Computed properties of Ba2Sr2SeTe3 (Cmmm)

This crystal was derived from Ba4SeTe3 (Cmmm) by replacing 50% of the Ba by Sr in an ordered pattern.

Method
We optimised the atoms and lattice with plane-wave r2SCAN in VASP, keeping the symmetry. For comparison we relaxed it with the hybrid HSE06 (VASP) and PBEsol (VASP).

Computing times, on virtual CPUs of a shared AMD EPYC server
Method | k-points | One run
r2SCAN (VASP) | 3×3×6 | not given
r2SCAN (GPAW) | 3×3×6 | 3.8 min on 2 CPUs
PBEsol (VASP) | 3×3×6 | not given
HLE17 (VASP) | 3×3×6 | not given
LAK (VASP) | 3×3×6 | not given
HSEsol (VASP) | 2×2×3 | not given
HSE06 (VASP) | 2×2×3 | not given
One run is the wall time to compute the 8-atom cell from scratch, at fixed geometry with those k-points, plus any analysis of its bands, orbitals and charges, which differs between methods. Semilocal runs correct the energies, forces and stresses of HSEsol (VASP) and HSE06 (VASP) for a coarse k-mesh, and a single run's time leaves them out.

Spin-orbit coupling is left out of the properties listed below, though the crystal holds Te. The HSE06 k-mesh is coarse, which can put its gap about 0.05 eV off.

Properties
Property | r2SCAN | HSE06 | PBEsol
Band gap (eV) | 2.07 | 2.43 | 1.51
Formation energy (eV/atom) | −2.124 | −2.039 | −1.812
Volume per atom (Å³) | 39.20 | 38.92 | 37.46
Bulk modulus (GPa) | 34 | n/a | 36
Harmonic-mean hole mass (m_e) | 0.48 | 0.41 | 0.40
Shear modulus (GPa) | 21 | n/a | 21

In r2SCAN the gap is nearly direct; the valence edge is mainly Te p; the conduction edge is mainly Sr d and Ba d.

Stability
At 0 K, local-orbital AM05 in the program SIESTA finds no imaginary vibration at the zone centre. Its r2SCAN energy of mixing from Ba4SeTe3 and Sr4SeTe3 in the Cmmm structure is +16 meV/atom.

Structure
data_Ba2Sr2SeTe3
_symmetry_space_group_name_H-M 'Cmmm'
_symmetry_Int_Tables_number 65
_cell_length_a 9.589
_cell_length_b 13.665
_cell_length_c 4.787
_cell_angle_alpha 90
_cell_angle_beta 90
_cell_angle_gamma 90
loop_
_atom_site_label
_atom_site_fract_x
_atom_site_fract_y
_atom_site_fract_z
Se1 0 0 0.5
Te1 0 0.5 0.5
Te2 0.25 0.25 0
Ba1 0.2388 0 0
Sr1 0 0.2464 0.5

Ba has 2 Se at 3.31 and 4 Te at 3.42 to 3.46 Å; Sr has 1 Se at 3.37 and 5 Te at 3.39 to 3.46 Å.